Relaxed structures: GaAlO3

One point defect at a time was put into GaAlO3: Al vacancy; Ga vacancy; Li interstitial. The perfect cell has 40 atoms. Its lattice was held, and the atoms relaxed.

A neutral Al vacancy in GaAlO3 (R3c), 40-atom cell, spin-polarized, relaxed in PBEsol (VASP):
{"group": "R3", "cell": {"a": 9.78, "c": 13.202}, "sites": [["Al", "3a", 0, 0, 0.6471], ["Al", "9b", 0.002, 0.5017, 0.1496], ["Al", "9b", 0.0045, 0.504, 0.6491], ["Ga", "3a", 0, 0, 0.3393], ["Ga", "3a", 0, 0, 0.8574], ["Ga", "9b", 0.0041, 0.5007, 0.359], ["Ga", "9b", 0.0092, 0.5034, 0.8586], ["O", "9b", 0.0165, 0.3396, 0.0841], ["O", "9b", 0.0182, 0.177, 0.58], ["O", "9b", 0.0187, 0.6773, 0.5779], ["O", "9b", 0.0205, 0.8248, 0.08], ["O", "9b", 0.1565, 0.1446, 0.7466], ["O", "9b", 0.1571, 0.6749, 0.0782], ["O", "9b", 0.1609, 0.4822, 0.5827], ["O", "9b", 0.168, 0.0094, 0.2564]]}

A neutral Li interstitial in GaAlO3 (R3c), 40-atom cell, relaxed in PBEsol (VASP):
{"group": "R3", "cell": {"a": 9.78, "c": 13.202}, "sites": [["Al", "3a", 0, 0, 0.1672], ["Al", "3a", 0, 0, 0.64], ["Al", "9b", 0.0001, 0.5009, 0.6506], ["Al", "9b", 0.1665, 0.8322, 0.4834], ["Ga", "3a", 0, 0, 0.3698], ["Ga", "3a", 0, 0, 0.837], ["Ga", "9b", 0.0002, 0.4992, 0.3597], ["Ga", "9b", 0.0006, 0.4993, 0.8604], ["Li", "3a", 0, 0, 0.9999], ["O", "9b", 0.018, 0.1697, 0.0824], ["O", "9b", 0.0184, 0.6768, 0.0809], ["O", "9b", 0.0215, 0.3467, 0.5802], ["O", "9b", 0.0219, 0.8432, 0.5778], ["O", "9b", 0.1534, 0.4757, 0.0819], ["O", "9b", 0.1574, 0.1491, 0.2516], ["O", "9b", 0.1605, 0.0153, 0.741], ["O", "9b", 0.1626, 0.6745, 0.5802]]}
